Relaxed structures: TiS2

In TiS2, one Ti atom in 9 was replaced by Ge or Se. All runs used one cell of 27 atoms, in which the atoms and the lattice relaxed.

TiS2 (P-3m1), relaxed in r2SCAN+D3(BJ)-ATM+SOC:
{"group": "P-3m1", "cell": {"a": 3.408, "c": 5.746}, "sites": [["S", "2d", "1/3", "2/3", 0.2444], ["Ti", "1a", 0, 0, 0]]}

Ge substituting for Ti in TiS2 (P-3m1), 1 in 9, relaxed in r2SCAN+D3(BJ):
{"group": "R-3m", "cell": {"a": 10.243, "c": 17.123}, "sites": [["Ge", "3a", 0, 0, 0], ["S", "18h", 0.1106, 0.2213, 0.4156], ["S", "18h", 0.1107, 0.2215, 0.0802], ["S", "18h", 0.111, 0.2219, 0.7489], ["Ti", "6c", 0, 0, 0.3306], ["Ti", "18f", 0, 0.3366, 0]]}

Ge substituting for Ti in TiS2 (P-3m1), 1 in 9, relaxed in rVV10:
{"group": "R-3m", "cell": {"a": 10.386, "c": 17.079}, "sites": [["Ge", "3a", 0, 0, 0], ["S", "18h", 0.108, 0.554, 0.7481], ["S", "18h", 0.1103, 0.2206, 0.4166], ["S", "18h", 0.1109, 0.2218, 0.7502], ["Ti", "6c", 0, 0, 0.33], ["Ti", "18f", 0, 0.3374, 0]]}

Ge substituting for Ti in TiS2 (P-3m1), 1 in 9, relaxed in r2SCAN+D3(BJ)-ATM+SOC:
{"group": "R-3m", "cell": {"a": 10.255, "c": 17.285}, "sites": [["Ge", "3a", 0, 0, 0], ["S", "18h", 0.1106, 0.2213, 0.4148], ["S", "18h", 0.1107, 0.2215, 0.0795], ["S", "18h", 0.111, 0.2219, 0.7482], ["Ti", "6c", 0, 0, 0.3305], ["Ti", "18f", 0, 0.3366, 0]]}

Se substituting for Ti in TiS2 (P-3m1), 1 in 9, relaxed in r2SCAN+D3(BJ):
{"group": "R-3m", "cell": {"a": 10.288, "c": 17.104}, "sites": [["S", "18h", 0.107, 0.5535, 0.7474], ["S", "18h", 0.1104, 0.2207, 0.4155], ["S", "18h", 0.1108, 0.2216, 0.7487], ["Se", "3a", 0, 0, 0], ["Ti", "6c", 0, 0, 0.3307], ["Ti", "18f", 0, 0.3376, 0]]}

Se substituting for Ti in TiS2 (P-3m1), 1 in 9, relaxed in rVV10:
{"group": "R-3m", "cell": {"a": 10.422, "c": 17.143}, "sites": [["S", "18h", 0.1043, 0.5522, 0.7486], ["S", "18h", 0.1101, 0.2203, 0.416], ["S", "18h", 0.1109, 0.2218, 0.7498], ["Se", "3a", 0, 0, 0], ["Ti", "6c", 0, 0, 0.3291], ["Ti", "18f", 0, 0.3382, 0]]}

Se substituting for Ti in TiS2 (P-3m1), 1 in 9, relaxed in r2SCAN+D3(BJ)-ATM+SOC:
{"group": "R-3m", "cell": {"a": 10.303, "c": 17.242}, "sites": [["S", "18h", 0.107, 0.5535, 0.7467], ["S", "18h", 0.1104, 0.2207, 0.4149], ["S", "18h", 0.1108, 0.2216, 0.748], ["Se", "3a", 0, 0, 0], ["Ti", "6c", 0, 0, 0.3306], ["Ti", "18f", 0, 0.3376, 0]]}
